PbCd2SSe2 (P3m1)

This crystal was modelled from MgCd2SSe2 (P3m1; itself made from CdSe by substitution) by replacing Mg by Sn, then replacing Sn by Pb.

The geometry is from r2SCAN (our DFT code, 500 eV cutoff) under symmetry constraints. Single-point runs followed with the hybrid HSE06 (VASP) and LDA+SOC (VASP). Values from PBEsol (our DFT code) follow a separate relaxation.

Computing times, on virtual CPUs of a shared Intel Xeon server
Method | k-points | One run
r2SCAN (our DFT code) | 11×11×4 | 2.8 min on 2 CPUs
PBEsol (our DFT code) | 11×11×4 | 3.1 min on 1 CPU
LDA+SOC (VASP) | 11×11×4 | not given
r2SCAN-L (VASP) | 11×11×4 | not given
rSCAN (GPAW) | 11×11×4 | not given
sX-LDA (VASP) | 6×6×2 | not given
HSE06 (VASP) | 6×6×2 | not given
One run is the wall time to compute the 6-atom cell from scratch, at fixed geometry with those k-points, plus any analysis of its bands, orbitals and charges, which differs between methods.

The formation energy's elemental references include the S8 molecule.

The crystal is trigonal (P3m1). Its primitive cell in POSCAR format:
PbCd2SSe2
1.0
4.0771 0 0
-2.0386 3.5309 0
0 0 10.0177
Pb S Se Cd
1 1 2 2
Direct
0.3333 0.6667 0.6742
0.6667 0.3333 0.8563
0.3333 0.6667 0.1637
0 0 0.4833
0 0 0.9997
0.6667 0.3333 0.3228

Pb has 3 S at 2.98 and 3 Se at 3.03 Å.

Property | Method and value
Band gap (eV) | r2SCAN gives 0.62, HSE06 gives 0.92, PBEsol gives 0.14, LDA+SOC gives 0.00
Formation energy (eV/atom) | r2SCAN gives −0.680, PBEsol gives −0.519
Volume per atom (Å³) | r2SCAN gives 24.04, PBEsol gives 23.25
Bulk modulus (GPa) | PBEsol gives 68
Harmonic-mean electron mass (m_e) | r2SCAN gives 0.211
Harmonic-mean hole mass (m_e) | r2SCAN gives 0.46
Shear modulus (GPa) | PBEsol gives 29
Debye temperature from elasticity (K) | PBEsol gives 232
Highest TO phonon at Γ (cm⁻¹) | r2SCAN gives 221, PBEsol gives 214

In r2SCAN the gap is indirect; the valence edge is mainly Se p and S p; the conduction edge is mainly Cd s.

At 0 K, r2SCAN finds no imaginary vibration at the zone centre.